Relaxed structures: TiAgAl2

One point defect at a time was put into TiAgAl2: Al vacancy (site 2 of 2); Ti vacancy; N interstitial. The perfect cell has 36 atoms. Its lattice was held, and the atoms relaxed.

TiAgAl2 (I-4m2), relaxed in r2SCAN:
{"group": "I-4m2", "cell": {"a": 3.903, "c": 8.504}, "sites": [["Ag", "2c", 0, 0.5, 0.25], ["Al", "2b", 0, 0, 0.5], ["Al", "2d", 0, 0.5, 0.75], ["Ti", "2a", 0, 0, 0]]}

TiAgAl2 (I-4m2), relaxed in r2SCAN+D3(BJ)-ATM:
{"group": "I-4m2", "cell": {"a": 3.889, "c": 8.464}, "sites": [["Ag", "2c", 0, 0.5, 0.25], ["Al", "2b", 0, 0, 0.5], ["Al", "2d", 0, 0.5, 0.75], ["Ti", "2a", 0, 0, 0]]}

A neutral Al vacancy (site 2 of 2) in TiAgAl2 (I-4m2), 36-atom cell, relaxed in r2SCAN:
{"group": "I-4m2", "cell": {"a": 11.71, "c": 8.504}, "sites": [["Ag", "2d", 0, 0.5, 0.75], ["Ag", "8h", 0.1672, 0.3328, 0.25], ["Ag", "8i", 0, 0.1702, 0.7486], ["Al", "2b", 0, 0, 0.5], ["Al", "8g", 0.166, 0.166, 0], ["Al", "8h", 0.163, 0.337, 0.75], ["Al", "8i", 0, 0.1626, 0.2517], ["Al", "8i", 0, 0.3338, 0.4934], ["Ti", "2a", 0, 0, 0], ["Ti", "8g", 0.1677, 0.1677, 0.5], ["Ti", "8i", 0, 0.3336, 0.0098]]}

A neutral Al vacancy (site 2 of 2) in TiAgAl2 (I-4m2), 36-atom cell, relaxed in PBEsol:
{"group": "I-4m2", "cell": {"a": 11.66, "c": 8.454}, "sites": [["Ag", "2a", 0, 0, 0], ["Ag", "8g", 0.1665, 0.1665, 0.5], ["Ag", "8i", 0, 0.3298, 0.9982], ["Al", "2d", 0, 0.5, 0.75], ["Al", "8g", 0.1636, 0.1636, 0], ["Al", "8h", 0.1661, 0.3339, 0.25], ["Al", "8i", 0, 0.1655, 0.742], ["Al", "8i", 0, 0.3372, 0.5012], ["Ti", "2c", 0, 0.5, 0.25], ["Ti", "8h", 0.1676, 0.3324, 0.75], ["Ti", "8i", 0, 0.1669, 0.2589]]}

A neutral Al vacancy (site 2 of 2) in TiAgAl2 (I-4m2), 36-atom cell, relaxed in r2SCAN+D3(BJ)-ATM:
{"group": "I-4m2", "cell": {"a": 11.667, "c": 8.464}, "sites": [["Ag", "2d", 0, 0.5, 0.75], ["Ag", "8h", 0.167, 0.333, 0.25], ["Ag", "8i", 0, 0.1702, 0.7487], ["Al", "2b", 0, 0, 0.5], ["Al", "8g", 0.166, 0.166, 0], ["Al", "8h", 0.1631, 0.3369, 0.75], ["Al", "8i", 0, 0.1625, 0.2516], ["Al", "8i", 0, 0.3338, 0.4934], ["Ti", "2a", 0, 0, 0], ["Ti", "8g", 0.1677, 0.1677, 0.5], ["Ti", "8i", 0, 0.3337, 0.01]]}

A neutral Ti vacancy in TiAgAl2 (I-4m2), 36-atom cell, relaxed in r2SCAN:
{"group": "I-4m2", "cell": {"a": 11.71, "c": 8.504}, "sites": [["Ag", "2d", 0, 0.5, 0.75], ["Ag", "8h", 0.1673, 0.3327, 0.25], ["Ag", "8i", 0, 0.1643, 0.7545], ["Al", "2b", 0, 0, 0.5], ["Al", "2c", 0, 0.5, 0.25], ["Al", "8g", 0.1585, 0.1585, 0], ["Al", "8h", 0.1669, 0.3331, 0.75], ["Al", "8i", 0, 0.1684, 0.2575], ["Al", "8i", 0, 0.3333, 0.5011], ["Ti", "8g", 0.1686, 0.1686, 0.5], ["Ti", "8i", 0, 0.3346, 0.0033]]}

A neutral Ti vacancy in TiAgAl2 (I-4m2), 36-atom cell, relaxed in PBEsol:
{"group": "I-4m2", "cell": {"a": 11.66, "c": 8.454}, "sites": [["Ag", "2d", 0, 0.5, 0.75], ["Ag", "8h", 0.1672, 0.3328, 0.25], ["Ag", "8i", 0, 0.1642, 0.7542], ["Al", "2b", 0, 0, 0.5], ["Al", "2c", 0, 0.5, 0.25], ["Al", "8g", 0.1579, 0.1579, 0], ["Al", "8h", 0.167, 0.333, 0.75], ["Al", "8i", 0, 0.1683, 0.2573], ["Al", "8i", 0, 0.3331, 0.5014], ["Ti", "8g", 0.1688, 0.1688, 0.5], ["Ti", "8i", 0, 0.3348, 0.0029]]}

A neutral Ti vacancy in TiAgAl2 (I-4m2), 36-atom cell, relaxed in r2SCAN+D3(BJ)-ATM:
{"group": "I-4m2", "cell": {"a": 11.667, "c": 8.464}, "sites": [["Ag", "2c", 0, 0.5, 0.25], ["Ag", "8h", 0.1673, 0.3327, 0.75], ["Ag", "8i", 0, 0.164, 0.2546], ["Al", "2a", 0, 0, 0], ["Al", "2d", 0, 0.5, 0.75], ["Al", "8g", 0.1582, 0.1582, 0.5], ["Al", "8h", 0.1669, 0.3331, 0.25], ["Al", "8i", 0, 0.1682, 0.7572], ["Al", "8i", 0, 0.3332, 0.0012], ["Ti", "8g", 0.1686, 0.1686, 0], ["Ti", "8i", 0, 0.3347, 0.5032]]}

A neutral N interstitial in TiAgAl2 (I-4m2), 36-atom cell, relaxed in r2SCAN:
{"group": "Imm2", "cell": {"a": 11.71, "b": 11.71, "c": 8.504}, "sites": [["Ag", "2b", 0, 0.5, 0.937], ["Ag", "4c", 0.1656, 0, 0.4108], ["Ag", "4d", 0, 0.1644, 0.913], ["Ag", "8e", 0.1678, 0.332, 0.4075], ["Al", "2a", 0, 0, 0.1582], ["Al", "2b", 0, 0.5, 0.3879], ["Al", "4c", 0.1677, 0.5, 0.6695], ["Al", "4c", 0.1701, 0, 0.9118], ["Al", "4d", 0, 0.167, 0.4097], ["Al", "4d", 0, 0.3292, 0.1626], ["Al", "8e", 0.1644, 0.331, 0.9124], ["Al", "8e", 0.1659, 0.166, 0.6586], ["N", "2b", 0, 0.5, 0.6172], ["Ti", "2a", 0, 0, 0.661], ["Ti", "4c", 0.1692, 0.5, 0.1602], ["Ti", "4d", 0, 0.3335, 0.6614], ["Ti", "8e", 0.1699, 0.1653, 0.1609]]}

A neutral N interstitial in TiAgAl2 (I-4m2), 36-atom cell, relaxed in PBEsol:
{"group": "Imm2", "cell": {"a": 11.66, "b": 11.66, "c": 8.454}, "sites": [["Ag", "2b", 0, 0.5, 0.6024], ["Ag", "4c", 0.1659, 0, 0.0771], ["Ag", "4d", 0, 0.1648, 0.5794], ["Ag", "8e", 0.1676, 0.3329, 0.0746], ["Al", "2a", 0, 0, 0.8254], ["Al", "2b", 0, 0.5, 0.0563], ["Al", "4c", 0.1688, 0, 0.5776], ["Al", "4c", 0.1692, 0.5, 0.3332], ["Al", "4d", 0, 0.1674, 0.0765], ["Al", "4d", 0, 0.3295, 0.8286], ["Al", "8e", 0.1654, 0.331, 0.5791], ["Al", "8e", 0.1661, 0.166, 0.3256], ["N", "2b", 0, 0.5, 0.2896], ["Ti", "2a", 0, 0, 0.3267], ["Ti", "4c", 0.1691, 0.5, 0.8266], ["Ti", "4d", 0, 0.3334, 0.3284], ["Ti", "8e", 0.1694, 0.1656, 0.8277]]}

A neutral N interstitial in TiAgAl2 (I-4m2), 36-atom cell, relaxed in r2SCAN+D3(BJ)-ATM:
{"group": "Imm2", "cell": {"a": 11.667, "b": 11.667, "c": 8.464}, "sites": [["Ag", "2b", 0, 0.5, 0.9361], ["Ag", "4c", 0.1657, 0, 0.4106], ["Ag", "4d", 0, 0.1644, 0.913], ["Ag", "8e", 0.1677, 0.3321, 0.4077], ["Al", "2a", 0, 0, 0.1584], ["Al", "2b", 0, 0.5, 0.3879], ["Al", "4c", 0.1679, 0.5, 0.669], ["Al", "4c", 0.1701, 0, 0.9117], ["Al", "4d", 0, 0.167, 0.4098], ["Al", "4d", 0, 0.3292, 0.1625], ["Al", "8e", 0.1646, 0.3308, 0.9124], ["Al", "8e", 0.166, 0.1659, 0.6587], ["N", "2b", 0, 0.5, 0.6181], ["Ti", "2a", 0, 0, 0.6609], ["Ti", "4c", 0.1691, 0.5, 0.16], ["Ti", "4d", 0, 0.3331, 0.6615], ["Ti", "8e", 0.1698, 0.1654, 0.161]]}
